Relaxed structures: FeVO4

In FeVO4, every Fe atom was replaced by Co or Ni. Each began in the structure of FeVO4, and the atoms and the lattice relaxed within its symmetry.

FeVO4 (P2/c), spin-polarized, relaxed in PBEsol (VASP):
{"group": "P2/c", "cell": {"a": 4.464, "b": 5.492, "c": 4.768, "beta": 90.44}, "sites": [["Fe", "2e", 0, 0.1791, 0.75], ["O", "4g", 0.2391, 0.1248, 0.0935], ["O", "4g", 0.2773, 0.3862, 0.5692], ["V", "2f", 0.5, 0.3207, 0.25]]}

CoVO4 (P2/c), relaxed in PBEsol (VASP):
{"group": "P2/c", "cell": {"a": 4.21, "b": 5.328, "c": 4.739, "beta": 90.18}, "sites": [["Co", "2e", 0, 0.1389, 0.75], ["O", "4g", 0.2333, 0.1174, 0.418], ["O", "4g", 0.2653, 0.3791, 0.9217], ["V", "2f", 0.5, 0.3401, 0.25]]}

NiVO4 (P2/c), spin-polarized, relaxed in PBEsol (VASP):
{"group": "P2/c", "cell": {"a": 4.267, "b": 5.354, "c": 4.774, "beta": 90.31}, "sites": [["Ni", "2e", 0, 0.1457, 0.75], ["O", "4g", 0.2367, 0.1178, 0.4124], ["O", "4g", 0.2693, 0.3835, 0.9246], ["V", "2f", 0.5, 0.3353, 0.25]]}

NiVO4 (P2/c), held on the lattice of FeVO4, spin-polarized, relaxed in r2SCAN (VASP):
{"group": "P2/c", "cell": {"a": 4.49, "b": 5.509, "c": 4.789, "beta": 90.46}, "sites": [["Ni", "2e", 0, 0.1533, 0.75], ["O", "4g", 0.2351, 0.1228, 0.0899], ["O", "4g", 0.2828, 0.3835, 0.5699], ["V", "2f", 0.5, 0.3232, 0.25]]}

NiVO4 (P2/c), held on the lattice of FeVO4, spin-polarized, relaxed in PBEsol (VASP):
{"group": "P2/c", "cell": {"a": 4.464, "b": 5.492, "c": 4.768, "beta": 90.42}, "sites": [["Ni", "2e", 0, 0.1485, 0.75], ["O", "4g", 0.2329, 0.1216, 0.0879], ["O", "4g", 0.2805, 0.3819, 0.5721], ["V", "2f", 0.5, 0.3278, 0.25]]}
